Relaxed structures: AuBiO2

In AuBiO2, every Bi atom was replaced by Sc, As, Sb or La. Each began in the structure of AuBiO2, and the atoms and the lattice relaxed within its symmetry.

AuBiO2 (P21/m), relaxed in PBEsol (our DFT code):
{"group": "P2_1/m", "cell": {"a": 6.4, "b": 3.626, "c": 6.595, "beta": 116.49}, "sites": [["Au", "2e", 0.4689, 0.75, 0.8114], ["Bi", "2e", 0.0771, 0.75, 0.2723], ["O", "2e", 0.119, 0.75, 0.6888], ["O", "2e", 0.1855, 0.25, 0.0877]]}

AuBiO2 (P21/m), relaxed in AM05 (VASP):
{"group": "P2_1/m", "cell": {"a": 6.426, "b": 3.64, "c": 6.627, "beta": 116.49}, "sites": [["Au", "2e", 0.4697, 0.75, 0.8109], ["Bi", "2e", 0.0722, 0.75, 0.2696], ["O", "2e", 0.1216, 0.75, 0.6904], ["O", "2e", 0.1859, 0.25, 0.0893]]}

AuBiO2 (P21/m), relaxed in OFR2 (VASP):
{"group": "P2_1/m", "cell": {"a": 6.408, "b": 3.616, "c": 6.613, "beta": 116.29}, "sites": [["Au", "2e", 0.4692, 0.75, 0.8119], ["Bi", "2e", 0.0771, 0.75, 0.2717], ["O", "2e", 0.1182, 0.75, 0.6885], ["O", "2e", 0.1837, 0.25, 0.0853]]}

AuBiO2 (P21/m), relaxed in LDA (SIESTA):
{"group": "P2_1/m", "cell": {"a": 6.278, "b": 3.631, "c": 6.457, "beta": 115.3}, "sites": [["Au", "2e", 0.4653, 0.75, 0.8141], ["Bi", "2e", 0.0927, 0.75, 0.28], ["O", "2e", 0.1115, 0.75, 0.6797], ["O", "2e", 0.1853, 0.25, 0.0853]]}

AuAsO2 (P21/m), relaxed in OFR2 (VASP):
{"group": "P2_1/m", "cell": {"a": 6.076, "b": 3.053, "c": 6.687, "beta": 109.48}, "sites": [["As", "2e", 0.2381, 0.25, 0.1654], ["Au", "2e", 0.1982, 0.75, 0.6292], ["O", "2e", 0.076, 0.75, 0.8803], ["O", "2e", 0.2931, 0.75, 0.3585]]}

AuSbO2 (P21/m), relaxed in AM05 (VASP):
{"group": "P2_1/m", "cell": {"a": 6.358, "b": 3.341, "c": 6.508, "beta": 111.91}, "sites": [["Au", "2e", 0.1898, 0.75, 0.6345], ["O", "2e", 0.0847, 0.75, 0.8947], ["O", "2e", 0.2854, 0.75, 0.3693], ["Sb", "2e", 0.2595, 0.25, 0.1612]]}

AuSbO2 (P21/m), relaxed in r2SCAN (our DFT code):
{"group": "P2_1/m", "cell": {"a": 6.345, "b": 3.344, "c": 6.526, "beta": 109.5}, "sites": [["Au", "2e", 0.1892, 0.75, 0.6262], ["O", "2e", 0.0787, 0.75, 0.8886], ["O", "2e", 0.2847, 0.75, 0.3558], ["Sb", "2e", 0.2555, 0.25, 0.1514]]}

AuSbO2 (P21/m), relaxed in OFR2 (VASP):
{"group": "P2_1/m", "cell": {"a": 6.203, "b": 3.326, "c": 6.506, "beta": 110.05}, "sites": [["Au", "2e", 0.1922, 0.75, 0.6267], ["O", "2e", 0.0829, 0.75, 0.8907], ["O", "2e", 0.2913, 0.75, 0.3578], ["Sb", "2e", 0.2643, 0.25, 0.1502]]}

AuSbO2 (P21/m), relaxed in HSE06 (our DFT code) (doubtful: it relaxed to a cell whose proportions differ from the given one's by over 8%):
{"group": "P2_1/m", "cell": {"a": 6.531, "b": 3.357, "c": 6.837, "beta": 112.96}, "sites": [["Au", "2e", 0.3584, 0.75, 0.818], ["O", "2e", 0.1061, 0.75, 0.9248], ["O", "2e", 0.3775, 0.25, 0.271], ["Sb", "2e", 0.1718, 0.75, 0.2392]]}

AuSbO2 (P21/m), relaxed in LDA (SIESTA):
{"group": "P2_1/m", "cell": {"a": 6.412, "b": 3.345, "c": 6.419, "beta": 116.92}, "sites": [["Au", "2e", 0.1909, 0.75, 0.6467], ["O", "2e", 0.0852, 0.75, 0.901], ["O", "2e", 0.3046, 0.75, 0.3969], ["Sb", "2e", 0.2758, 0.25, 0.1765]]}

AuLaO2 (P21/m), relaxed in PBEsol (our DFT code):
{"group": "P2_1/m", "cell": {"a": 6.295, "b": 3.852, "c": 6.672, "beta": 110.7}, "sites": [["Au", "2e", 0.4996, 0.75, 0.7505], ["La", "2e", 0.0011, 0.75, 0.2503], ["O", "2e", 0.162, 0.75, 0.6379], ["O", "2e", 0.1628, 0.25, 0.1371]]}

AuLaO2 (P21/m), relaxed in r2SCAN (our DFT code):
{"group": "P2_1/m", "cell": {"a": 6.346, "b": 3.879, "c": 6.613, "beta": 110.85}, "sites": [["Au", "2e", 0.4817, 0.25, 0.2739], ["La", "2e", 0.0483, 0.25, 0.764], ["O", "2e", 0.144, 0.25, 0.1562], ["O", "2e", 0.181, 0.75, 0.6177]]}

AuLaO2 (P21/m), relaxed in HSE06 (our DFT code):
{"group": "P2_1/m", "cell": {"a": 6.365, "b": 3.87, "c": 6.702, "beta": 110.56}, "sites": [["Au", "2e", 0.4988, 0.25, 0.2513], ["La", "2e", 0.0029, 0.25, 0.7508], ["O", "2e", 0.1632, 0.25, 0.1393], ["O", "2e", 0.1656, 0.75, 0.6371]]}
